Relaxed structures: Pb5SnS5Se

In Pb5SnS5Se, every Pb atom was replaced by Ge or Cd. Each began in the structure of Pb5SnS5Se, and the atoms and the lattice relaxed within its symmetry.

Cd5SnS5Se (P3m1), held on the lattice of Pb5SnS5Se, relaxed in PBEsol (VASP):
{"group": "P3m1", "cell": {"a": 4.175, "c": 20.482}, "sites": [["Cd", "1a", 0, 0, 0.3171], ["Cd", "1a", 0, 0, 0.8025], ["Cd", "1b", "1/3", "2/3", 0.4783], ["Cd", "1c", "2/3", "1/3", 0.1581], ["Cd", "1c", "2/3", "1/3", 0.6402], ["S", "1a", 0, 0, 0.6025], ["S", "1b", "1/3", "2/3", 0.2785], ["S", "1b", "1/3", "2/3", 0.7645], ["S", "1c", "2/3", "1/3", 0.4404], ["S", "1c", "2/3", "1/3", 0.9224], ["Se", "1a", 0, 0, 0.109], ["Sn", "1b", "1/3", "2/3", 0.9867]]}
